Relaxed structures: YSi2TaO8

In YSi2TaO8, a fraction x of the Si atoms was replaced by Ge. Every composition used one cell of 12 atoms with 2 of these sites, and the atoms and the lattice relaxed.

YSi2TaO8 (I-4m2), relaxed in PBEsol (VASP):
{"group": "I-4m2", "cell": {"a": 6.665, "c": 5.944}, "sites": [["O", "8i", 0, 0.1952, 0.3305], ["O", "8i", 0, 0.3258, 0.9424], ["Si", "2b", 0, 0, 0.5], ["Si", "2d", 0, 0.5, 0.75], ["Ta", "2c", 0, 0.5, 0.25], ["Y", "2a", 0, 0, 0]]}

YSiGeTaO8 (I-4m2), relaxed in PBEsol (VASP):
{"group": "I-4m2", "cell": {"a": 6.718, "c": 6.083}, "sites": [["Ge", "2d", 0, 0.5, 0.75], ["O", "8i", 0, 0.1924, 0.3307], ["O", "8i", 0, 0.3234, 0.9599], ["Si", "2b", 0, 0, 0.5], ["Ta", "2c", 0, 0.5, 0.25], ["Y", "2a", 0, 0, 0]]}

YGe2TaO8 (I-4m2), relaxed in PBEsol (VASP):
{"group": "I-4m2", "cell": {"a": 6.762, "c": 6.213}, "sites": [["Ge", "2b", 0, 0, 0.5], ["Ge", "2d", 0, 0.5, 0.75], ["O", "8i", 0, 0.199, 0.317], ["O", "8i", 0, 0.3241, 0.9568], ["Ta", "2c", 0, 0.5, 0.25], ["Y", "2a", 0, 0, 0]]}
